Triclinic HfZrSi2N4O2 from first principles

HfZrSi2N4O2 was modelled from GeSiN2O (Cm; itself made from Si2N2O by substitution) by replacing 50% of the Ge by Hf in an ordered pattern, then replacing Ge by Zr.

Structure relaxed by PBE in the program VASP. Also run on that structure: G0W0@PBEsol (VASP). Relaxed separately: the machine-learned potential SevenNet-l3i5+D3(BJ).

Computing times, on virtual CPUs of a shared server
Method | k-points | One run
PBE (VASP) | 5×5×5 | 4.6 min on 1 CPU
G0W0@PBEsol (VASP) | 2×2×2 | 7.7 min on 16 CPUs
SevenNet-l3i5+D3(BJ) | n/a | under 1 s on 1 CPU
One run is the wall time to compute the 10-atom cell from scratch, at fixed geometry with those k-points, plus any analysis of its bands, orbitals and charges, which differs between methods.

The G0W0@PBEsol gap is rough, as its k-mesh is coarse.

data_HfZrSi2N4O2
_symmetry_space_group_name_H-M 'P1'
_symmetry_Int_Tables_number 1
_cell_length_a 5.383
_cell_length_b 5.531
_cell_length_c 5.651
_cell_angle_alpha 60.9
_cell_angle_beta 85.4
_cell_angle_gamma 80.32
loop_
_atom_site_label
_atom_site_fract_x
_atom_site_fract_y
_atom_site_fract_z
N1 0.6165 0.7165 0.5001
N2 0.0864 0.3217 0.6194
N3 0.0855 0.9374 0.3805
N4 0.6168 0.2208 0.4952
O1 0.2421 0.6574 0.0037
O2 0.696 0.1939 0.9984
Si1 0.7701 0.3589 0.6667
Si2 0.769 0.026 0.3307
Hf1 0.3025 0.6066 0.356
Zr1 0.3005 0.9608 0.6492

Method | Band gap (eV) | Formation energy (eV/atom) | Volume per atom (Å³) | Bulk modulus (GPa)
PBE | 2.95 | −1.760 | 14.49 | n/a
G0W0@PBEsol | 4.46 | n/a | n/a | n/a
SevenNet-l3i5+D3(BJ) | n/a | −1.820 | 14.12 | 100

In PBE the gap is direct; the valence edge is mainly N p; the conduction edge is mainly Zr d and Hf d.

At 0 K, SevenNet-l3i5+D3(BJ) finds no imaginary vibration in a supercell of 80 atoms.